Relaxed structures: GeSi14C

In GeSi14C, one Ge atom in 4 was replaced by Ga, As or Sn. All runs used one cell of 64 atoms, in which the atoms and the lattice relaxed.

Ga substituting for Ge in GeSi14C (P3m1), 1 in 4, relaxed in PBEsol (VASP):
{"group": "P3m1", "cell": {"a": 7.487, "c": 24.969}, "sites": [["C", "1c", "2/3", "1/3", 0.4815], ["C", "3d", 0.1662, 0.3324, 0.4817], ["Ga", "1a", 0, 0, 0.8528], ["Ge", "3d", 0.0036, 0.5018, 0.8556], ["Si", "1a", 0, 0, 0.0188], ["Si", "1a", 0, 0, 0.1132], ["Si", "1a", 0, 0, 0.2749], ["Si", "1a", 0, 0, 0.369], ["Si", "1a", 0, 0, 0.5036], ["Si", "1a", 0, 0, 0.5982], ["Si", "1a", 0, 0, 0.7585], ["Si", "1c", "2/3", "1/3", 0.1473], ["Si", "1c", "2/3", "1/3", 0.2416], ["Si", "1c", "2/3", "1/3", 0.4044], ["Si", "1c", "2/3", "1/3", 0.632], ["Si", "1c", "2/3", "1/3", 0.7268], ["Si", "1c", "2/3", "1/3", 0.8904], ["Si", "1c", "2/3", "1/3", 0.9848], ["Si", "3d", 0.0003, 0.5001, 0.275], ["Si", "3d", 0.0003, 0.5001, 0.3691], ["Si", "3d", 0.0014, 0.5007, 0.7595], ["Si", "3d", 0.1642, 0.3284, 0.8918], ["Si", "3d", 0.1664, 0.3328, 0.7253], ["Si", "3d", 0.1665, 0.3331, 0.4046], ["Si", "3d", 0.1666, 0.3332, 0.1469], ["Si", "3d", "1/6", "1/3", 0.2412], ["Si", "3d", 0.1672, 0.3345, 0.631], ["Si", "3d", 0.1673, 0.3346, 0.9854], ["Si", "3d", 0.5003, 0.0005, 0.1135], ["Si", "3d", 0.5003, 0.0007, 0.0191], ["Si", "3d", 0.5005, 0.0009, 0.5978], ["Si", "3d", 0.5006, 0.0013, 0.5034]]}

As substituting for Ge in GeSi14C (P3m1), 1 in 4, relaxed in PBEsol (VASP):
{"group": "P3m1", "cell": {"a": 7.506, "c": 24.87}, "sites": [["As", "1a", 0, 0, 0.856], ["C", "1c", "2/3", "1/3", 0.4823], ["C", "3d", 0.1677, 0.3353, 0.4822], ["Ge", "3d", 0.5021, 0.0041, 0.8542], ["Si", "1a", 0, 0, 0.0191], ["Si", "1a", 0, 0, 0.114], ["Si", "1a", 0, 0, 0.2756], ["Si", "1a", 0, 0, 0.3704], ["Si", "1a", 0, 0, 0.5019], ["Si", "1a", 0, 0, 0.597], ["Si", "1a", 0, 0, 0.7575], ["Si", "1c", "2/3", "1/3", 0.1472], ["Si", "1c", "2/3", "1/3", 0.2421], ["Si", "1c", "2/3", "1/3", 0.405], ["Si", "1c", "2/3", "1/3", 0.6297], ["Si", "1c", "2/3", "1/3", 0.7244], ["Si", "1c", "2/3", "1/3", 0.8919], ["Si", "1c", "2/3", "1/3", 0.9862], ["Si", "3d", 0.0001, 0.5001, 0.114], ["Si", "3d", 0.0007, 0.5004, 0.5973], ["Si", "3d", 0.0018, 0.5009, 0.5021], ["Si", "3d", 0.1663, 0.3326, 0.6304], ["Si", "3d", 0.1666, 0.3332, 0.2422], ["Si", "3d", 0.1667, 0.3333, 0.1473], ["Si", "3d", 0.1667, 0.3334, 0.9859], ["Si", "3d", 0.1669, 0.3339, 0.4048], ["Si", "3d", 0.1673, 0.3346, 0.7255], ["Si", "3d", 0.1706, 0.3412, 0.8914], ["Si", "3d", 0.5, 0.0001, 0.2754], ["Si", "3d", 0.5, 0.0001, 0.0191], ["Si", "3d", 0.5002, 0.0003, 0.37], ["Si", "3d", 0.5007, 0.0014, 0.7581]]}

Sn substituting for Ge in GeSi14C (P3m1), 1 in 4, relaxed in PBEsol (VASP):
{"group": "P3m1", "cell": {"a": 7.518, "c": 24.975}, "sites": [["C", "1c", "2/3", "1/3", 0.4812], ["C", "3d", 0.1647, 0.3295, 0.4816], ["Ge", "3d", 0.0001, 0.5, 0.8552], ["Si", "1a", 0, 0, 0.0191], ["Si", "1a", 0, 0, 0.1138], ["Si", "1a", 0, 0, 0.2751], ["Si", "1a", 0, 0, 0.3691], ["Si", "1a", 0, 0, 0.5025], ["Si", "1a", 0, 0, 0.5974], ["Si", "1a", 0, 0, 0.7518], ["Si", "1c", "2/3", "1/3", 0.1483], ["Si", "1c", "2/3", "1/3", 0.2427], ["Si", "1c", "2/3", "1/3", 0.4041], ["Si", "1c", "2/3", "1/3", 0.6309], ["Si", "1c", "2/3", "1/3", 0.7258], ["Si", "1c", "2/3", "1/3", 0.8913], ["Si", "1c", "2/3", "1/3", 0.9859], ["Si", "3d", 0.0005, 0.5002, 0.2755], ["Si", "3d", 0.0005, 0.5002, 0.7588], ["Si", "3d", 0.0007, 0.5004, 0.3697], ["Si", "3d", 0.1661, 0.3323, 0.4045], ["Si", "3d", 0.1664, 0.3329, 0.1475], ["Si", "3d", 0.1667, 0.3333, 0.242], ["Si", "3d", 0.1678, 0.3355, 0.6293], ["Si", "3d", 0.1679, 0.3357, 0.9873], ["Si", "3d", 0.1689, 0.3379, 0.7237], ["Si", "3d", 0.1736, 0.3471, 0.8936], ["Si", "3d", 0.5004, 0.0008, 0.1148], ["Si", "3d", 0.5008, 0.0016, 0.0205], ["Si", "3d", 0.5009, 0.0018, 0.5965], ["Si", "3d", 0.5019, 0.0037, 0.5019], ["Sn", "1a", 0, 0, 0.853]]}
